Relaxed structures: Pd2InSb

In Pd2InSb, every Sb atom was replaced by P, Ge, As or Bi. Each began in the structure of Pd2InSb, and the atoms and the lattice relaxed within its symmetry.

Pd2InSb (Pmn21), relaxed in r2SCAN (VASP):
{"group": "Pmn2_1", "cell": {"a": 3.937, "b": 6.134, "c": 6.478}, "sites": [["In", "2a", 0, 0.4476, 0.094], ["Pd", "2a", 0, 0.252, 0.6868], ["Pd", "2a", 0, 0.7685, 0.8073], ["Sb", "2a", 0, 0.9326, 0.4119]]}

Pd2InP (Pmn21), relaxed in PBEsol (VASP):
{"group": "Pmn2_1", "cell": {"a": 3.362, "b": 6.352, "c": 6.153}, "sites": [["In", "2a", 0, 0.4572, 0.0754], ["P", "2a", 0, 0.9265, 0.4278], ["Pd", "2a", 0, 0.2147, 0.6908], ["Pd", "2a", 0, 0.7995, 0.8059]]}

Pd2InGe (Pmn21), relaxed in PBEsol (VASP):
{"group": "Pmn2_1", "cell": {"a": 3.41, "b": 6.388, "c": 6.307}, "sites": [["Ge", "2a", 0, 0.932, 0.4282], ["In", "2a", 0, 0.4545, 0.0747], ["Pd", "2a", 0, 0.2262, 0.6878], ["Pd", "2a", 0, 0.7904, 0.8093]]}

Pd2InAs (Pmn21), relaxed in PBEsol (VASP):
{"group": "Pmn2_1", "cell": {"a": 3.545, "b": 6.262, "c": 6.275}, "sites": [["As", "2a", 0, 0.9259, 0.4231], ["In", "2a", 0, 0.4516, 0.0817], ["Pd", "2a", 0, 0.2293, 0.6846], ["Pd", "2a", 0, 0.7882, 0.8106]]}

Pd2InBi (Pmn21), relaxed in PBEsol (VASP):
{"group": "Pmn2_1", "cell": {"a": 4.405, "b": 6.363, "c": 5.563}, "sites": [["Bi", "2a", 0, 0.9262, 0.3655], ["In", "2a", 0, 0.4224, 0.1408], ["Pd", "2a", 0, 0.3127, 0.6554], ["Pd", "2a", 0, 0.7635, 0.8383]]}

Pd2InBi (Pmn21), held on the lattice of Pd2InSb, relaxed in r2SCAN (VASP):
{"group": "Pmn2_1", "cell": {"a": 3.937, "b": 6.134, "c": 6.477}, "sites": [["Bi", "2a", 0, 0.933, 0.4088], ["In", "2a", 0, 0.4383, 0.0962], ["Pd", "2a", 0, 0.273, 0.6801], ["Pd", "2a", 0, 0.7542, 0.8149]]}

Pd2InBi (Pmn21), held on the lattice of Pd2InSb, relaxed in PBEsol (VASP):
{"group": "Pmn2_1", "cell": {"a": 3.938, "b": 6.097, "c": 6.326}, "sites": [["Bi", "2a", 0, 0.9299, 0.4038], ["In", "2a", 0, 0.4339, 0.1011], ["Pd", "2a", 0, 0.2765, 0.6749], ["Pd", "2a", 0, 0.7569, 0.8203]]}
